Relaxed structures: Bi2O3

In Bi2O3, every O atom was replaced by S, Se or Te. Each began in the structure of Bi2O3, and the atoms and the lattice relaxed within its symmetry.

Bi2O3 (R-3c), relaxed in HSE06 (VASP):
{"group": "R-3c", "cell": {"a": 6.368, "c": 13.904}, "sites": [["Bi", "12c", 0, 0, 0.1372], ["O", "18e", 0, 0.2485, 0.25]]}

Bi2O3 (R-3c), relaxed in optPBE-vdW (VASP):
{"group": "R-3c", "cell": {"a": 6.389, "c": 14.218}, "sites": [["Bi", "12c", 0, 0, 0.1358], ["O", "18e", 0, 0.2552, 0.25]]}

Bi2O3 (R-3c), relaxed in LDA (SIESTA):
{"group": "R-3c", "cell": {"a": 6.27, "c": 13.876}, "sites": [["Bi", "12c", 0, 0, 0.132], ["O", "18e", 0, 0.2582, 0.25]]}

Bi2S3 (R-3c), relaxed in optPBE-vdW (VASP):
{"group": "R-3c", "cell": {"a": 7.228, "c": 18.903}, "sites": [["Bi", "12c", 0, 0, 0.1492], ["S", "18e", 0, 0.2925, 0.25]]}

Bi2Se3 (R-3c), relaxed in optPBE-vdW (VASP):
{"group": "R-3c", "cell": {"a": 7.531, "c": 19.851}, "sites": [["Bi", "12c", 0, 0, 0.1505], ["Se", "18e", 0, 0.296, 0.75]]}

Bi2Se3 (R-3c), relaxed in LDA (SIESTA):
{"group": "R-3c", "cell": {"a": 7.456, "c": 19.125}, "sites": [["Bi", "12c", 0, 0, 0.1464], ["Se", "18e", 0, 0.2908, 0.25]]}

Bi2Te3 (R-3c), relaxed in HSE06 (VASP):
{"group": "R-3c", "cell": {"a": 7.9, "c": 21.058}, "sites": [["Bi", "12c", 0, 0, 0.1544], ["Te", "18e", 0, 0.2998, 0.75]]}

Bi2Te3 (R-3c), relaxed in optPBE-vdW (VASP):
{"group": "R-3c", "cell": {"a": 8.013, "c": 21.344}, "sites": [["Bi", "12c", 0, 0, 0.1524], ["Te", "18e", 0, 0.3008, 0.25]]}
